Relaxed structures: MnCo2Ge

In MnCo2Ge, one Co atom in 16 was replaced by Fe or Ni. All runs used one cell of 32 atoms, in which the atoms and the lattice relaxed.

Fe substituting for Co in MnCo2Ge (Fm-3m), 1 in 16, spin-polarized, relaxed in PBEsol:
{"group": "F-43m", "cell": {"a": 11.299}, "sites": [["Co", "4b", 0, 0, 0.5], ["Co", "4c", 0.25, 0.25, 0.25], ["Co", "4d", 0.25, 0.25, 0.75], ["Co", "24f", 0, 0, 0.2504], ["Co", "24g", 0.0004, 0.25, 0.25], ["Fe", "4a", 0, 0, 0], ["Ge", "16e", 0.1246, 0.1246, 0.8754], ["Ge", "16e", 0.125, 0.125, 0.375], ["Mn", "16e", 0.1246, 0.1246, 0.1246], ["Mn", "16e", 0.125, 0.125, 0.625]]}

Fe substituting for Co in MnCo2Ge (Fm-3m), 1 in 16, spin-polarized, relaxed in r2SCAN:
{"group": "F-43m", "cell": {"a": 11.368}, "sites": [["Co", "4b", 0, 0, 0.5], ["Co", "4c", 0.25, 0.25, 0.25], ["Co", "4d", 0.25, 0.25, 0.75], ["Co", "24f", 0, 0, 0.2498], ["Co", "24g", 0.0007, 0.25, 0.25], ["Fe", "4a", 0, 0, 0], ["Ge", "16e", 0.1248, 0.1248, 0.3752], ["Ge", "16e", 0.1251, 0.1251, 0.8749], ["Mn", "16e", 0.1248, 0.1248, 0.1248], ["Mn", "16e", 0.125, 0.125, 0.625]]}

Ni substituting for Co in MnCo2Ge (Fm-3m), 1 in 16, spin-polarized, relaxed in PBEsol:
{"group": "F-43m", "cell": {"a": 11.324}, "sites": [["Co", "4b", 0, 0, 0.5], ["Co", "4c", 0.25, 0.25, 0.25], ["Co", "4d", 0.25, 0.25, 0.75], ["Co", "24f", 0, 0, 0.2492], ["Co", "24g", 0.0001, 0.25, 0.75], ["Ge", "16e", 0.1248, 0.1248, 0.3752], ["Ge", "16e", 0.126, 0.126, 0.874], ["Mn", "16e", 0.1248, 0.1248, 0.6248], ["Mn", "16e", 0.1258, 0.1258, 0.1258], ["Ni", "4a", 0, 0, 0]]}

Ni substituting for Co in MnCo2Ge (Fm-3m), 1 in 16, spin-polarized, relaxed in r2SCAN:
{"group": "F-43m", "cell": {"a": 11.39}, "sites": [["Co", "4b", 0, 0, 0.5], ["Co", "4c", 0.25, 0.25, 0.25], ["Co", "4d", 0.25, 0.25, 0.75], ["Co", "24f", 0, 0, 0.2489], ["Co", "24g", 0.0002, 0.25, 0.75], ["Ge", "16e", 0.1248, 0.1248, 0.3752], ["Ge", "16e", 0.1263, 0.1263, 0.8737], ["Mn", "16e", 0.1248, 0.1248, 0.6248], ["Mn", "16e", 0.1261, 0.1261, 0.1261], ["Ni", "4a", 0, 0, 0]]}
